Relaxed structures: SrPt2Ge

Films of SrPt2Ge with (10-10) faces were cut to different thicknesses. Each has the bulk's composition, and bare surfaces. Indices refer to the conventional cell of the ordered crystal (P63/mmc). The in-plane lattice was held at the bulk's, and all atoms relaxed.

The (10-10) surface of SrPt2Ge (P63/mmc), 3.8 Å film, relaxed in r2SCAN:
8
Lattice="4.3549 0 0 0 10.6661 0 0 0 15.5033" pbc="T T F"
Pt 0 5.583 6.452
Pt 0 10.416 6.452
Sr 0 2.667 7.244
Ge 2.177 0 7.752
Ge 2.177 5.333 7.752
Sr 0 8 8.259
Pt 0 0.25 9.051
Pt 0 5.083 9.051

The (10-10) surface of SrPt2Ge (P63/mmc), 3.8 Å film, relaxed in PBEsol:
8
Lattice="4.3358 0 0 0 10.5157 0 0 0 15.5033" pbc="T T F"
Pt 0 5.564 6.466
Pt 0 10.209 6.466
Sr 0 2.629 7.154
Ge 2.168 0 7.752
Ge 2.168 5.258 7.752
Sr 0 7.887 8.349
Pt 0 0.307 9.037
Pt 0 4.951 9.037

The (10-10) surface of SrPt2Ge (P63/mmc), 7.5 Å film, relaxed in r2SCAN:
16
Lattice="4.3549 0 0 0 10.6661 0 0 0 19.2581" pbc="T T F"
Pt 0 5.67 6.636
Pt 0 10.329 6.636
Sr 0 2.667 6.835
Ge 2.177 5.361 7.705
Ge 2.177 10.638 7.705
Sr 0 8 8.761
Pt 0 0.622 9.145
Pt 0 4.711 9.145
Pt 2.177 5.955 10.113
Pt 2.177 10.044 10.113
Sr 2.177 2.667 10.497
Ge 0 0.028 11.553
Ge 0 5.305 11.553
Sr 2.177 8 12.423
Pt 2.177 0.337 12.622
Pt 2.177 4.996 12.622

The (10-10) surface of SrPt2Ge (P63/mmc), 7.5 Å film, relaxed in PBEsol:
16
Lattice="4.3358 0 0 0 10.5157 0 0 0 19.2581" pbc="T T F"
Pt 0 5.615 6.642
Pt 0 10.159 6.642
Sr 0 2.629 6.821
Ge 2.168 5.298 7.713
Ge 2.168 10.475 7.713
Sr 0 7.887 8.789
Pt 0 0.627 9.138
Pt 0 4.631 9.138
Pt 2.168 5.885 10.121
Pt 2.168 9.888 10.121
Sr 2.168 2.629 10.469
Ge 0 0.041 11.545
Ge 0 5.217 11.545
Sr 2.168 7.887 12.437
Pt 2.168 0.357 12.616
Pt 2.168 4.901 12.616
